Relaxed structures: CoNi4O8

In CoNi4O8, one Ni atom in 8 (site 3 of 3) was replaced by Pd or Pt. All runs used one cell of 26 atoms, in which the atoms and the lattice relaxed.

CoNi4O8 (C2/m), spin-polarized, relaxed in r2SCAN:
{"group": "C2/m", "cell": {"a": 9.738, "b": 5.607, "c": 5.698, "beta": 124.34}, "sites": [["Co", "2b", 0, 0.5, 0], ["Ni", "2a", 0, 0, 0], ["Ni", "2d", 0, 0.5, 0.5], ["Ni", "4e", 0.25, 0.25, 0], ["O", "4i", 0.2343, 0.5, 0.202], ["O", "4i", 0.2484, 0, 0.2141], ["O", "8j", 0.0196, 0.2651, 0.7872]]}

CoNi4O8 (C2/m), spin-polarized, relaxed in PBEsol (doubtful):
{"group": "C2/m", "cell": {"a": 9.695, "b": 5.608, "c": 5.639, "beta": 124.24}, "sites": [["Co", "2b", 0, 0.5, 0], ["Ni", "2a", 0, 0, 0], ["Ni", "2d", 0, 0.5, 0.5], ["Ni", "4e", 0.25, 0.25, 0], ["O", "4i", 0.2326, 0.5, 0.2023], ["O", "4i", 0.2473, 0, 0.2154], ["O", "8j", 0.0185, 0.2635, 0.7877]]}

Pd substituting for Ni (site 3 of 3) in CoNi4O8 (C2/m), 1 in 8, spin-polarized, relaxed in r2SCAN:
26
Lattice="0.0305 -5.6945 0.046 -1.6873 2.8948 -4.7398 8.1677 -2.8521 -4.6023" pbc="T T T"
O 5.604 -4.107 -8.332
O 5.587 -1.456 -8.345
Ni 4.875 -2.815 -6.984
O 1.535 0.114 -5.737
O 4.164 -4.174 -5.622
O 1.679 -2.897 -5.628
O 6.411 -2.843 -5.623
O 4.147 -1.523 -5.636
O 6.52 -5.687 -5.548
Pd 0.792 -1.389 -4.682
Ni 0.776 1.458 -4.705
Ni 3.299 -5.673 -4.619
Co 8.145 -5.669 -4.595
Ni 5.719 -4.263 -4.614
Co 3.293 -2.856 -4.632
Ni 8.14 -2.852 -4.608
Ni 5.704 -1.415 -4.637
O 4.918 -2.838 -3.68
O -0.096 0.119 -3.737
O 5.027 -5.682 -3.605
O 2.373 -4.162 -3.636
O 0.048 -2.892 -3.628
O 2.459 -1.515 -3.622
Ni 1.635 -2.837 -2.313
O 0.812 -4.158 -1.003
O 0.897 -1.511 -0.989

Pt substituting for Ni (site 3 of 3) in CoNi4O8 (C2/m), 1 in 8, spin-polarized, relaxed in r2SCAN:
26
Lattice="0.0353 -5.718 0.0674 -1.7069 2.9258 -4.7607 8.185 -2.8528 -4.5775" pbc="T T T"
O 5.6 -4.089 -8.323
O 5.577 -1.431 -8.341
Ni 4.876 -2.804 -6.97
O 1.528 0.134 -5.739
O 4.176 -4.177 -5.598
O 1.687 -2.9 -5.609
O 6.415 -2.844 -5.606
O 4.153 -1.519 -5.616
O 6.529 -5.7 -5.517
Pt 0.784 -1.378 -4.681
Ni 0.766 1.481 -4.715
Ni 3.314 -5.678 -4.591
Co 8.153 -5.675 -4.566
Ni 5.73 -4.267 -4.59
Co 3.306 -2.86 -4.614
Ni 8.145 -2.856 -4.588
Ni 5.712 -1.408 -4.623
O -0.119 0.145 -3.753
O 4.931 -2.834 -3.662
O 5.044 -5.69 -3.574
O 2.375 -4.162 -3.617
O 0.039 -2.89 -3.624
O 2.461 -1.511 -3.612
Ni 1.637 -2.841 -2.301
O 0.813 -4.17 -0.99
O 0.9 -1.519 -0.985
